Orthorhombic ScTaPd6 from first principles

This crystal was modelled from ScNbPd6 (P4/mmm) by replacing Nb by Ta, then rearranging the Sc and Ta atoms into a pattern of space group Cmmm.

Method
r2SCAN: meta-GGA DFT (VASP), gave the structure
PBEsol: plane-wave DFT (VASP), relaxed for itself
PET-OMat-S: machine-learned potential, relaxed for itself
optPBE-vdW: plane-wave DFT (VASP), at the r2SCAN geometry

Computing times, on virtual CPUs of a shared Intel Xeon server
Method | k-points | One run
r2SCAN (VASP) | 6×4×6 | 6.8 min on 16 CPUs
PBEsol (VASP) | 6×4×6 | 3 min on 16 CPUs
optPBE-vdW (VASP) | 6×4×6 | 7.2 min on 8 CPUs
PET-OMat-S | n/a | under 1 s on 1 CPU
One run is the wall time to compute the 24-atom cell from scratch, at fixed geometry with those k-points, plus any analysis of its bands, orbitals and charges, which differs between methods.

optPBE-vdW is a nonlocal van der Waals functional whose exchange was fitted to molecular dimers. The density of states is a broadened average over interpolated bands, and can be 20% or more from the value at the Fermi level itself.

Structure
The crystal is orthorhombic, Cmmm (No. 65), with a = 5.589 Å, b = 16.762 Å, c = 7.907 Å. Its sites are Sc 4i (0, 0.1665, 0), 2c (0, 1/2, 1/2); Ta 2b (0, 1/2, 0), 4j (0, 0.1661, 1/2); Pd 4i (0, 0.3349, 0), 2a (0, 0, 0), 4j (0, 0.3325, 1/2), 2d (0, 0, 1/2), 8m (1/4, 1/4, 0.257), 16r (0.250, 0.0833, 0.250).

Stability
At 0 K, PET-OMat-S finds no imaginary vibration in a supercell of 48 atoms.

Properties
Formation energy (eV/atom): r2SCAN gives −0.693, PBEsol gives −0.707, PET-OMat-S gives −0.686
Volume per atom (Å³): r2SCAN gives 15.43, PBEsol gives 15.07, PET-OMat-S gives 15.71
Bulk modulus (GPa): PET-OMat-S gives 163
Density of states within 0.4 eV of E_F (states/eV per atom): r2SCAN gives 0.48, PBEsol gives 0.50, optPBE-vdW gives 0.53

It has no band gap in r2SCAN, and the states at the Fermi level are mainly Ta d and Pd d.